Relaxed structures: SnGe4SeTe4

Biaxial strain was applied to SnGe4SeTe4 in the (010) plane. Positive strain is tensile. Indices refer to the conventional cell of the ordered crystal (Cm). On the hexagonal axes of the simpler crystal in which Ge and Se aren't told apart, (010) is of the type {11-20}. The atoms and the rest of the lattice relaxed, so that the only stress is the imposed one.

SnGe4SeTe4 (Cm), -2% biaxial strain in the (010) plane, relaxed in r2SCAN (VASP):
{"group": "Cm", "cell": {"a": 7.638, "b": 4.238, "c": 16.937, "beta": 96.12}, "sites": [["Ge", "2a", 0.012, 0, 0.994], ["Ge", "2a", 0.1163, 0.5, 0.7941], ["Ge", "2a", 0.2127, 0, 0.6182], ["Ge", "2a", 0.4056, 0, 0.1929], ["Se", "2a", 0.3543, 0.5, 0.6984], ["Sn", "2a", 0.2941, 0.5, 0.405], ["Te", "2a", 0.0604, 0, 0.2872], ["Te", "2a", 0.1642, 0.5, 0.0883], ["Te", "2a", 0.266, 0, 0.8887], ["Te", "2a", 0.4673, 0, 0.5122]]}

SnGe4SeTe4 (Cm), -2% biaxial strain in the (010) plane, relaxed in PBEsol (GPAW):
{"group": "Cm", "cell": {"a": 7.212, "b": 4.205, "c": 16.835, "beta": 97.5}, "sites": [["Ge", "2a", 0.0018, 0, 0.0083], ["Ge", "2a", 0.1066, 0.5, 0.8091], ["Ge", "2a", 0.2975, 0.5, 0.3811], ["Ge", "2a", 0.3984, 0, 0.2082], ["Se", "2a", 0.1298, 0, 0.2991], ["Sn", "2a", 0.2086, 0, 0.5954], ["Te", "2a", 0.0204, 0.5, 0.4839], ["Te", "2a", 0.2268, 0.5, 0.1113], ["Te", "2a", 0.3276, 0, 0.9117], ["Te", "2a", 0.4296, 0.5, 0.713]]}

SnGe4SeTe4 (Cm), -1% biaxial strain in the (010) plane, relaxed in r2SCAN (VASP):
{"group": "Cm", "cell": {"a": 7.715, "b": 4.219, "c": 17.11, "beta": 96.12}, "sites": [["Ge", "2a", 0.0133, 0, 0.994], ["Ge", "2a", 0.1175, 0.5, 0.7942], ["Ge", "2a", 0.2145, 0, 0.6179], ["Ge", "2a", 0.4072, 0, 0.1929], ["Se", "2a", 0.3527, 0.5, 0.6984], ["Sn", "2a", 0.295, 0.5, 0.4052], ["Te", "2a", 0.0588, 0, 0.2872], ["Te", "2a", 0.1629, 0.5, 0.0884], ["Te", "2a", 0.2647, 0, 0.8888], ["Te", "2a", 0.4663, 0, 0.5119]]}

SnGe4SeTe4 (Cm), -1% biaxial strain in the (010) plane, relaxed in PBEsol (GPAW):
{"group": "Cm", "cell": {"a": 7.285, "b": 4.184, "c": 17.007, "beta": 97.5}, "sites": [["Ge", "2a", 0.1034, 0.5, 0.792], ["Ge", "2a", 0.2047, 0, 0.6185], ["Ge", "2a", 0.3947, 0, 0.191], ["Ge", "2a", 0.4997, 0.5, 0.9919], ["Se", "2a", 0.3683, 0.5, 0.7008], ["Sn", "2a", 0.2923, 0.5, 0.4046], ["Te", "2a", 0.069, 0, 0.287], ["Te", "2a", 0.1708, 0.5, 0.0885], ["Te", "2a", 0.2717, 0, 0.889], ["Te", "2a", 0.4785, 0, 0.5157]]}

SnGe4SeTe4 (Cm), +1% biaxial strain in the (010) plane, relaxed in r2SCAN (VASP):
{"group": "Cm", "cell": {"a": 7.871, "b": 4.181, "c": 17.456, "beta": 96.12}, "sites": [["Ge", "2a", 0.0157, 0, 0.9941], ["Ge", "2a", 0.1195, 0.5, 0.7944], ["Ge", "2a", 0.2176, 0, 0.6174], ["Ge", "2a", 0.4106, 0, 0.1928], ["Se", "2a", 0.3495, 0.5, 0.6986], ["Sn", "2a", 0.2972, 0.5, 0.4054], ["Te", "2a", 0.0558, 0, 0.2873], ["Te", "2a", 0.1604, 0.5, 0.0884], ["Te", "2a", 0.2623, 0, 0.8891], ["Te", "2a", 0.4643, 0, 0.5116]]}

SnGe4SeTe4 (Cm), +1% biaxial strain in the (010) plane, relaxed in PBEsol (GPAW):
{"group": "Cm", "cell": {"a": 7.433, "b": 4.145, "c": 17.35, "beta": 97.5}, "sites": [["Ge", "2a", 0.0028, 0, 0.9922], ["Ge", "2a", 0.1071, 0.5, 0.7923], ["Ge", "2a", 0.2094, 0, 0.6177], ["Ge", "2a", 0.3975, 0, 0.1912], ["Se", "2a", 0.3641, 0.5, 0.7008], ["Sn", "2a", 0.2944, 0.5, 0.4046], ["Te", "2a", 0.0657, 0, 0.287], ["Te", "2a", 0.1673, 0.5, 0.0889], ["Te", "2a", 0.2683, 0, 0.8895], ["Te", "2a", 0.4763, 0, 0.5149]]}

SnGe4SeTe4 (Cm), +2% biaxial strain in the (010) plane, relaxed in r2SCAN (VASP):
{"group": "Cm", "cell": {"a": 7.949, "b": 4.162, "c": 17.629, "beta": 96.12}, "sites": [["Ge", "2a", 0.0169, 0, 0.9942], ["Ge", "2a", 0.1202, 0.5, 0.7946], ["Ge", "2a", 0.2193, 0, 0.6171], ["Ge", "2a", 0.4124, 0, 0.1929], ["Se", "2a", 0.3478, 0.5, 0.6985], ["Sn", "2a", 0.2984, 0.5, 0.4057], ["Te", "2a", 0.0544, 0, 0.2872], ["Te", "2a", 0.1593, 0.5, 0.0883], ["Te", "2a", 0.2609, 0, 0.889], ["Te", "2a", 0.4635, 0, 0.5114]]}

SnGe4SeTe4 (Cm), +2% biaxial strain in the (010) plane, relaxed in PBEsol (GPAW):
{"group": "Cm", "cell": {"a": 7.506, "b": 4.127, "c": 17.522, "beta": 97.5}, "sites": [["Ge", "2a", 0.0045, 0, 0.9922], ["Ge", "2a", 0.109, 0.5, 0.7923], ["Ge", "2a", 0.2119, 0, 0.6171], ["Ge", "2a", 0.3993, 0, 0.1911], ["Se", "2a", 0.3619, 0.5, 0.7009], ["Sn", "2a", 0.2957, 0.5, 0.4045], ["Te", "2a", 0.0638, 0, 0.2872], ["Te", "2a", 0.1652, 0.5, 0.0891], ["Te", "2a", 0.2664, 0, 0.8898], ["Te", "2a", 0.4752, 0, 0.5147]]}

SnGe4SeTe4 (Cm), +2% biaxial strain in the (010) plane, other dimensions held, relaxed in r2SCAN (VASP):
{"group": "Cm", "cell": {"a": 7.949, "b": 4.2, "c": 17.629, "beta": 96.12}, "sites": [["Ge", "2a", 0.0178, 0, 0.9944], ["Ge", "2a", 0.1209, 0.5, 0.7948], ["Ge", "2a", 0.2188, 0, 0.6172], ["Ge", "2a", 0.4132, 0, 0.1931], ["Se", "2a", 0.347, 0.5, 0.6982], ["Sn", "2a", 0.2982, 0.5, 0.4056], ["Te", "2a", 0.0543, 0, 0.2872], ["Te", "2a", 0.1594, 0.5, 0.0883], ["Te", "2a", 0.2611, 0, 0.8889], ["Te", "2a", 0.4622, 0, 0.5111]]}

SnGe4SeTe4 (Cm), +2% biaxial strain in the (010) plane, other dimensions held, relaxed in PBEsol (GPAW):
{"group": "Cm", "cell": {"a": 7.506, "b": 4.164, "c": 17.522, "beta": 97.5}, "sites": [["Ge", "2a", 0.0052, 0, 0.9925], ["Ge", "2a", 0.1099, 0.5, 0.7926], ["Ge", "2a", 0.2115, 0, 0.6173], ["Ge", "2a", 0.3998, 0, 0.1914], ["Se", "2a", 0.3612, 0.5, 0.7005], ["Sn", "2a", 0.2955, 0.5, 0.4046], ["Te", "2a", 0.0636, 0, 0.2871], ["Te", "2a", 0.1654, 0.5, 0.089], ["Te", "2a", 0.2667, 0, 0.8897], ["Te", "2a", 0.4743, 0, 0.5144]]}
